HfZrTi2N4 (Pmmm)

The starting structure is that of HfTiN2 (P4/mmm), with half of the Hf replaced by Zr in one ordered arrangement.

Method
PBE: plane-wave DFT (VASP), gave the structure
SevenNet-l3i5: machine-learned potential, relaxed for itself

Computing times, on virtual CPUs of a shared server
Method | k-points | One run
PBE (VASP) | 13×9×7 | 2.9 min on 4 CPUs
SCAN (VASP) | 13×9×7 | 5.1 min on 8 CPUs
SevenNet-l3i5 | n/a | 1.8 s on 1 CPU
One run is the wall time to compute the 8-atom cell from scratch, at fixed geometry with those k-points, plus any analysis of its bands, orbitals and charges, which differs between methods.

The density of states is a broadened average over interpolated bands, and can be 20% or more from the value at the Fermi level itself. The k-mesh alone can make changes of about 3% in the density of states, so its trend here is hardly resolved.

Structure
Orthorhombic, Pmmm (No. 47), with a = 3.136 Å, b = 4.428 Å, c = 6.278 Å
N 1e (0, 1/2, 0), 2s (1/2, 0, 0.244), 1g (0, 1/2, 1/2)
Ti 2t (1/2, 1/2, 0.255)
Zr 1c (0, 0, 1/2)
Hf 1a (0, 0, 0)

Stability
At 0 K, local-orbital PBEsol in the program SIESTA finds no imaginary vibration at the zone centre.

Properties
Formation energy (eV/atom): PBE gives −1.703, SevenNet-l3i5 gives −1.713
Volume per atom (Å³): PBE gives 10.90, SevenNet-l3i5 gives 10.95
Bulk modulus (GPa): SevenNet-l3i5 gives 258
Density of states at E_F (states/eV per atom): PBE gives 0.41
Highest phonon at Γ (cm⁻¹): SevenNet-l3i5 gives 573

It has no band gap in PBE, and the states at the Fermi level are mainly Ti d.